CaAlVO5 (P3121)

The starting structure is that of PbBPO5 (P3121), with P replaced by V, B replaced by Al, and Pb replaced by Ca.

Method
VASP relaxed the atoms and the lattice in PBE+U, with PBE PAW potentials (O, Al, Ca_pv, V_pv), a 520 eV cutoff, Gaussian smearing of 0.05 eV, U = 3.25 eV on V d and 4×4×3 k-points along the computed cell's own vectors. r2SCAN was run once at that geometry, with no U, from the same starting spins. The spins are collinear and spin–orbit coupling is left out, so no moment has an orbital part. An atom's moment is the part within a sphere round it, so the atoms' moments needn't add up to the cell's.

Computing times, on virtual CPUs of a shared Intel Xeon server
Method | k-points | Work | Runs | Total CPU time
PBE+U (VASP) | 4×4×3 | 1 cell of 24 atoms, relaxed | 3 | 63 min
r2SCAN (VASP) | 4×4×3 | 1 cell of 24 atoms, fixed geometry | 1 | 46 min
A total includes any relaxation, mostly from another method's geometry, and further runs for band edges, spin states, other properties or references, whose cells and meshes can differ.

A machine-learned potential finds that the relaxed structure, once disturbed, distorts and gains about 51 meV per atom or more. The PBE+U formation energy is against the pure elements, each relaxed by the same method but with no U on V. It includes the fitted corrections of Wang et al. (2021) that the Materials Project uses: −0.687 eV for each O and −1.700 eV for each V. In a test on known compounds, such values lay typically 0.05 eV per atom from measured enthalpies, and over 0.18 in one case of ten. It doesn't show whether the crystal is stable against other compounds.

Structure
The crystal is trigonal (P3121). Its 24-atom cell in fractional coordinates:
a, b, c = 7.079, 7.079, 7.935 Å; α, β, γ = 90°, 90°, 120°
O 0.8631 0.5059 0.0181
O 0.4941 0.3572 0.3515
O 0.6428 0.1369 0.6848
O 0.9368 0 0.8333
O 0 0.9368 0.1667
O 0.0632 0.0632 0.5
O 0.3896 0.1837 0.9483
O 0.8163 0.2059 0.2817
O 0.7941 0.6104 0.615
O 0.2059 0.8163 0.7183
O 0.6104 0.7941 0.385
O 0.1837 0.3896 0.0517
O 0.5059 0.8631 0.9819
O 0.1369 0.6428 0.3152
O 0.3572 0.4941 0.6485
Al 0.1145 0.1145 0
Al 0 0.8855 0.6667
Al 0.8855 0 0.3333
Ca 0.5946 0.5946 0
Ca 0 0.4054 0.6667
Ca 0.4054 0 0.3333
V 0.5517 0.5517 0.5
V 0 0.4483 0.1667
V 0.4483 0 0.8333

Spin moments in μB, in the same order of atoms:
PBE+U: 0.00 0.00 0.00 0.00 0.00 0.00 0.00 0.00 0.00 0.00 0.00 0.00 0.00 0.00 0.00 0.00 0.00 0.00 0.00 0.00 0.00 0.00 0.00 0.00
r2SCAN: 0.00 0.00 0.00 0.00 0.00 0.00 0.00 0.00 0.00 0.00 0.00 0.00 0.00 0.00 0.00 0.00 0.00 0.00 0.00 0.00 0.00 0.00 0.00 0.00

Results
Net spin moment of the 24-atom cell: PBE+U gives 0.00 μB, r2SCAN gives 0.01 μB
Formation energy: PBE+U gives −2.970 eV/atom
Volume: PBE+U gives 14.35 Å³ per atom

In PBE+U the state given has no atom with a moment of 0.1 μB or more, and a gap at the computed k-points. Its spins started with sizes of 3 μB on V. The crystal was first relaxed from a start with parallel spins, and one other pattern of signs was then tried at that geometry. That ended with much the same moments as the first. An order that wasn't tried may lie lower. The relaxation kept the symmetry of the atoms and their starting spins. Any distortions of under 0.02 Å were then averaged out.